Relaxed structures: FeN4

In FeN4, one N atom in 28 (3-fold site) was replaced by C, O or As. All runs used one cell of 35 atoms, in which the atoms and the lattice relaxed.

FeN4 (P-1), spin-polarized, relaxed in r2SCAN:
{"group": "P-1", "cell": {"a": 2.96, "b": 3.747, "c": 3.768, "alpha": 102.56, "beta": 95.23, "gamma": 111.54}, "sites": [["Fe", "1a", 0, 0, 0], ["N", "2i", 0.3684, 0.495, 0.3475], ["N", "2i", 0.4406, 0.8653, 0.3103]]}

FeN4 (P-1), spin-polarized, relaxed in PBEsol:
{"group": "P-1", "cell": {"a": 2.912, "b": 3.724, "c": 3.733, "alpha": 102.93, "beta": 94.95, "gamma": 111.08}, "sites": [["Fe", "1a", 0, 0, 0], ["N", "2i", 0.3583, 0.4923, 0.3467], ["N", "2i", 0.4375, 0.8643, 0.3079]]}

C substituting for N (3-fold site) in FeN4 (P-1), 1 in 28, spin-polarized, relaxed in r2SCAN:
35
Lattice="-4.6197 2.4564 3.6945 -5.5295 1.0461 -3.5915 -0.2216 -7.011 -0.0113" pbc="T T T"
N -5.775 -3.25 -2.45
N -4.184 0.235 -2.439
C -5.448 -4.576 -2.343
N -6.809 -1.076 -2.314
N -3.889 -1.095 -2.344
N -4.812 -4.888 -1.227
N -6.159 -1.367 -1.208
N -3.217 -1.38 -1.249
N -7.513 2.13 -1.188
N -8.827 -2.713 -1.055
N -5.879 -2.687 -1.091
N -2.936 -2.703 -1.127
N -7.228 0.801 -1.068
N -4.311 0.771 -1.062
Fe -1.577 -3.49 0.01
Fe -5.85 -0.001 0.035
Fe -2.892 0.004 0.011
Fe -10.363 -3.504 0.094
Fe -7.462 -3.504 0.077
Fe -4.509 -3.5 0.053
Fe -8.799 -0.01 0.084
N -6.064 -4.306 1.183
N -3.152 -4.314 1.174
N -7.435 -0.812 1.215
N -4.493 -0.814 1.171
N -1.541 -0.788 1.159
N -2.854 -5.634 1.285
N -7.147 -2.132 1.339
N -4.215 -2.137 1.298
N -5.562 1.368 1.305
N -6.483 -2.417 2.437
N -3.558 -2.421 2.404
N -4.917 1.064 2.403
N -4.623 -0.251 2.524
N -6.191 -3.754 2.553

C substituting for N (3-fold site) in FeN4 (P-1), 1 in 28, spin-polarized, relaxed in PBEsol:
35
Lattice="-4.512 2.4434 3.6304 -5.4392 1.0426 -3.5789 -0.2189 -6.9825 -0.0085" pbc="T T T"
N -5.677 -3.233 -2.457
C -5.372 -4.572 -2.351
N -4.108 0.234 -2.449
N -6.711 -1.079 -2.324
N -3.843 -1.093 -2.339
N -4.71 -4.866 -1.231
N -6.024 -1.353 -1.22
N -3.14 -1.364 -1.243
N -7.335 2.132 -1.212
N -8.649 -2.698 -1.074
N -5.763 -2.68 -1.1
N -2.891 -2.695 -1.117
N -7.097 0.795 -1.074
N -4.219 0.774 -1.069
Fe -10.157 -3.496 0.04
Fe -7.306 -3.491 0.038
Fe -4.414 -3.493 0.029
Fe -1.556 -3.477 0.003
Fe -8.633 -0.009 0.039
Fe -5.742 -0.001 0.014
Fe -2.849 0.001 0.005
N -5.945 -4.292 1.134
N -3.081 -4.297 1.132
N -4.406 -0.81 1.131
N -1.518 -0.791 1.131
N -7.289 -0.807 1.153
N -2.823 -5.625 1.258
N -7.021 -2.135 1.282
N -4.145 -2.138 1.263
N -5.473 1.353 1.265
N -6.332 -2.404 2.383
N -3.457 -2.404 2.367
N -4.781 1.072 2.362
N -6.066 -3.739 2.513
N -4.529 -0.255 2.493

As substituting for N (3-fold site) in FeN4 (P-1), 1 in 28, spin-polarized, relaxed in r2SCAN:
35
Lattice="-4.6328 2.5252 3.7456 -5.5959 1.0039 -3.6565 -0.256 -7.1561 -0.089" pbc="T T T"
N -5.812 -3.12 -2.544
N -3.917 -1.166 -2.522
As -5.857 -4.855 -2.381
N -6.919 -1.118 -2.368
N -3.255 -1.418 -1.372
N -6.231 -1.365 -1.262
N -7.32 2.147 -1.338
N -3.004 -2.764 -1.217
N -5.904 -2.672 -1.159
N -8.922 -2.83 -1.128
N -7.327 0.756 -1.103
N -4.708 -5.071 -1.03
N -4.366 0.816 -0.712
Fe -7.486 -3.596 0.012
Fe -4.428 -3.546 0.037
Fe -1.691 -3.524 0
Fe -8.896 -0.045 0.03
Fe -5.931 -0.009 -0.018
Fe -2.977 -0.018 -0.004
N -8.712 2.596 0.86
N -6.127 -4.405 1.112
N -3.141 -4.394 1.124
N -1.607 -0.832 1.148
N -3.003 -5.742 1.235
N -7.543 -0.867 1.201
N -4.567 -0.868 1.181
N -7.241 -2.198 1.321
N -4.246 -2.179 1.309
N -5.682 1.378 1.312
N -4.934 1.051 2.346
N -6.56 -2.498 2.409
N -3.609 -2.479 2.42
N -6.303 -3.867 2.502
N -4.672 -0.268 2.5
Fe -4.608 2.364 3.593

As substituting for N (3-fold site) in FeN4 (P-1), 1 in 28, spin-polarized, relaxed in PBEsol:
35
Lattice="-4.5616 2.5117 3.7005 -5.5241 1.0062 -3.6353 -0.2455 -7.1127 -0.0833" pbc="T T T"
N -5.725 -3.074 -2.536
N -3.874 -1.149 -2.505
As -5.754 -4.815 -2.382
N -6.844 -1.116 -2.367
N -3.197 -1.401 -1.354
N -6.126 -1.338 -1.256
N -7.235 2.146 -1.326
N -2.955 -2.743 -1.209
N -5.812 -2.645 -1.154
N -8.796 -2.809 -1.113
N -7.222 0.759 -1.092
N -4.604 -5.031 -1.028
N -4.292 0.802 -0.731
Fe -7.379 -3.565 -0.001
Fe -4.388 -3.53 0.044
Fe -1.668 -3.505 -0.004
Fe -8.754 -0.033 0.008
Fe -5.841 0.006 -0.03
Fe -2.907 -0.026 -0.013
N -8.608 2.609 0.846
N -6.044 -4.375 1.079
N -3.097 -4.374 1.105
N -1.573 -0.826 1.116
N -2.962 -5.72 1.224
N -7.441 -0.852 1.168
N -4.499 -0.858 1.153
N -7.155 -2.186 1.289
N -4.202 -2.176 1.287
N -5.616 1.365 1.279
N -4.852 1.05 2.318
N -6.436 -2.466 2.38
N -3.529 -2.456 2.398
N -6.208 -3.837 2.478
N -4.598 -0.272 2.475
Fe -4.558 2.355 3.548
